Y2CoNi2P5 (Ibam)

The starting structure is that of Y2Co3Ge5 (C2/c), with the Co on one of its sites replaced by Ni, and Ge replaced by P.

VASP relaxed the atoms and the lattice in PBE, with PBE PAW potentials (P, Co, Ni_pv, Y_sv), a 520 eV cutoff, Gaussian smearing of 0.1 eV and 5×5×5 k-points along the computed cell's own vectors. The spins are collinear and spin–orbit coupling is left out, so no moment has an orbital part. An atom's moment is the part within a sphere round it, so the atoms' moments needn't add up to the cell's.

Computing times, on virtual CPUs of a shared Intel Xeon server
Method | k-points | Work | Runs | Total CPU time
PBE (VASP) | 5×5×5 | 1 cell of 20 atoms, relaxed | 5 | 4.2 h
A total includes any relaxation, mostly from another method's geometry, and further runs for band edges, spin states, other properties or references, whose cells and meshes can differ.

The PBE formation energy is against the pure elements, each relaxed by the same method, and has no fitted corrections. In a test on known compounds, such values lay typically 0.05 eV per atom from measured enthalpies, and over 0.18 in one case of ten. It doesn't show whether the crystal is stable against other compounds.

Property | Method and value
Net spin moment of the 20-atom cell | PBE gives 0.00 μB
Formation energy | PBE gives −0.808 eV/atom
Volume | PBE gives 14.84 Å³ per atom

In PBE the state given has no atom with a moment of 0.1 μB or more, and no gap or one of under 0.1 eV. Its spins started with sizes of 2.5 μB on Co and 1.5 μB on Ni. The crystal was first relaxed from a start with parallel spins, and two other patterns of signs were then tried at that geometry. Both ended with much the same moments as the first. An order that wasn't tried may lie lower. The relaxation kept the symmetry of the atoms and their starting spins. Any distortions of under 0.02 Å were then averaged out. The crystal started in the space group C2/c and ended in Ibam.

The crystal is orthorhombic (Ibam). Its 20-atom cell in fractional coordinates:
a, b, c = 7.67, 7.67, 6.065 Å; α, β, γ = 113.29°, 113.29°, 89.09°
P 0.7485 0.9552 0.3518
P 0.0448 0.2515 0.1482
P 0.2515 0.0448 0.6482
P 0.9552 0.7485 0.8518
P 0.2189 0.7811 0.25
P 0.7811 0.2189 0.75
P 0.5 0.5 0.25
P 0.5 0.5 0.75
P 0.7811 0.2189 0.25
P 0.2189 0.7811 0.75
Co 0 0 0.25
Co 0 0 0.75
Ni 0.4648 0.7506 0.1077
Ni 0.2494 0.5352 0.3923
Ni 0.5352 0.2494 0.8923
Ni 0.7506 0.4648 0.6077
Y 0.4016 0.1457 0.2737
Y 0.8543 0.5984 0.2263
Y 0.5984 0.8543 0.7263
Y 0.1457 0.4016 0.7737

Spin moments in μB, in the same order of atoms:
PBE: 0.00 0.00 0.00 0.00 0.00 0.00 0.00 0.00 0.00 0.00 0.00 0.00 0.00 0.00 0.00 0.00 0.00 0.00 0.00 0.00